Relaxed structures: In7AlN8

In In7AlN8, one In atom in 14 (site 2 of 7) was replaced by Ga or Y. All runs used one cell of 32 atoms, in which the atoms and the lattice relaxed.

In7AlN8 (Pm), relaxed in PBE (VASP):
{"group": "Pm", "cell": {"a": 6.112, "b": 3.517, "c": 11.415, "beta": 90.04}, "sites": [["Al", "1a", 0.8371, 0, 0.7474], ["In", "1a", 0.1619, 0, 0.5028], ["In", "1a", 0.1621, 0, 0.9958], ["In", "1a", 0.8311, 0, 0.2498], ["In", "1b", 0.3308, 0.5, 0.7502], ["In", "1b", 0.3362, 0.5, 0.2495], ["In", "1b", 0.6707, 0.5, 0.9898], ["In", "1b", 0.671, 0.5, 0.5095], ["N", "1a", 0.1371, 0, 0.804], ["N", "1a", 0.1652, 0, 0.3115], ["N", "1a", 0.83, 0, 0.0596], ["N", "1a", 0.8349, 0, 0.5798], ["N", "1b", 0.3328, 0.5, 0.5612], ["N", "1b", 0.3368, 0.5, 0.0561], ["N", "1b", 0.668, 0.5, 0.3173], ["N", "1b", 0.6941, 0.5, 0.7956]]}

Ga substituting for In (site 2 of 7) in In7AlN8 (Pm), 1 in 14, relaxed in PBE (VASP):
32
Lattice="0 -6.9897 0 6.0697 -3.4949 0.0054 0.01 3.4949 11.3441" pbc="T T T"
N 4.096 -8.85 0.567
N 0.903 -6.99 0.619
N 4.096 -5.13 0.567
N 1.037 -3.495 0.684
In 4.042 -5.219 2.787
In 1.03 -3.495 2.838
In 4.042 -1.771 2.787
In 1.006 0 2.805
N 5.052 -6.99 3.502
N 2.027 -5.252 3.585
N 5.067 -3.495 3.563
N 2.027 -1.738 3.585
In 5.077 -6.99 5.684
In 5.085 -3.495 5.735
In 2.001 -5.24 5.785
In 2.001 -1.75 5.785
N 4.053 -5.252 6.399
N 4.053 -1.738 6.399
N 0.983 -3.495 6.597
N 1.01 0 6.58
Al 0.989 -3.495 8.519
Al 1.001 0 8.485
In 4.078 -5.261 8.556
In 4.078 -1.729 8.556
N 1.865 -5.243 9.032
N 1.865 -1.746 9.032
N 5.247 -3.495 9.125
N 5.252 -6.99 9.281
In 2.007 -1.746 11.233
In 2.007 1.746 11.233
In 5.102 -3.495 11.3
Ga 5.105 0 11.281

Y substituting for In (site 2 of 7) in In7AlN8 (Pm), 1 in 14, relaxed in PBE (VASP):
32
Lattice="0 -7.0652 0 6.1321 -3.5326 -0.0051 -0.0095 3.5326 11.4278" pbc="T T T"
N 4.041 -8.795 0.667
N 1.062 -7.065 0.699
N 4.041 -5.336 0.667
N 1.04 -3.533 0.676
In 4.058 -5.319 2.866
In 1.032 -3.533 2.858
In 4.058 -1.746 2.866
In 1.048 0 2.863
N 5.113 -3.533 3.527
N 5.124 -7.065 3.574
N 2.028 -5.296 3.631
N 2.028 -1.769 3.631
In 5.138 -3.533 5.721
In 5.146 -7.065 5.761
In 2.016 -5.303 5.821
In 2.016 -1.763 5.821
N 4.092 -5.294 6.393
N 4.092 -1.772 6.393
N 1.029 -3.533 6.607
N 1.007 0 6.624
Al 0.992 -3.533 8.515
Al 0.992 0 8.543
In 4.099 -5.292 8.55
In 4.099 -1.773 8.55
N 5.291 -7.065 9.127
N 1.87 -5.298 9.09
N 1.87 -1.767 9.09
N 5.286 -3.533 9.19
In 2.01 -1.779 11.322
In 2.01 1.779 11.322
In 5.111 -3.533 11.391
Y 5.111 0 11.38
